CsRb2Ag3AsP (R3m)

CsRb2Ag3AsP was built from CsRb2Ag3As2 (R-3m) by replacing 50% of the As by P in an ordered pattern.

HSE06: hybrid DFT (VASP), gave the structure
r2SCAN: meta-GGA DFT (VASP), relaxed for itself
PET-OMat-S: machine-learned potential, relaxed for itself
TM: meta-GGA DFT (VASP), relaxed for itself

Computing times, on virtual CPUs of a shared Intel Xeon server
Method | k-points | One run
HSE06 (VASP) | 2×2×2 | 7.1 min on 1 CPU
r2SCAN (VASP) | 5×5×5 | 3.7 min on 1 CPU
TM (VASP) | 5×5×5 | 64 s on 4 CPUs
rSCAN (VASP) | 5×5×5 | 2.6 min on 2 CPUs
DD-r2SCANH (VASP) | 3×3×3 | 2 min on 8 CPUs
PET-OMat-S | n/a | under 1 s on 1 CPU
One run is the wall time to compute the 8-atom cell from scratch, at fixed geometry with those k-points, plus any analysis of its bands, orbitals and charges, which differs between methods. One run of DD-r2SCANH (VASP) leaves out the run for its permittivity. Semilocal runs correct the energies, forces and stresses of HSE06 (VASP) for a coarse k-mesh, and a single run's time leaves them out.

The formation energy's elemental references include orthorhombic P. TM is Tao and Mo's meta-GGA, which comes from an expansion of the density matrix. TM typically makes a semiconductor's gap 1.0 eV too narrow. The HSE06 k-mesh is coarse, which can put its gap about 0.1 eV off.

Property | HSE06 | r2SCAN | PET-OMat-S | TM
Band gap (eV) | 2.02 | 1.61 | n/a | 1.16
Formation energy (eV/atom) | −0.393 | −0.438 | −0.347 | −0.316
Volume per atom (Å³) | 30.94 | 30.18 | 31.88 | 28.68
Bulk modulus (GPa) | 22 | 24 | 17 | n/a
Harmonic-mean electron mass (m_e) | n/a | 0.335 | n/a | 0.278
Harmonic-mean hole mass (m_e) | n/a | n/a | n/a | 0.55
Shear modulus (GPa) | 10 | 11 | 5 | n/a
Debye temperature from elasticity (K) | 150 | 159 | 112 | n/a

At 0 K, PBEsol in the program VASP finds no imaginary vibration at the zone centre.

{"space_group": "R3m (No. 160, hexagonal axes)", "abc_angstrom": [6.288, 6.288, 21.687], "angles": [90, 90, 120], "sites": [["P", "3a", 0, 0, 0.7548], ["As", "3a", 0, 0, 0.2468], ["Rb", "3a", 0, 0, 0.5942], ["Rb", "3a", 0, 0, 0.4085], ["Ag", "9b", 0.3368, 0.1684, 0.1652], ["Cs", "3a", 0, 0, 0.0002]]}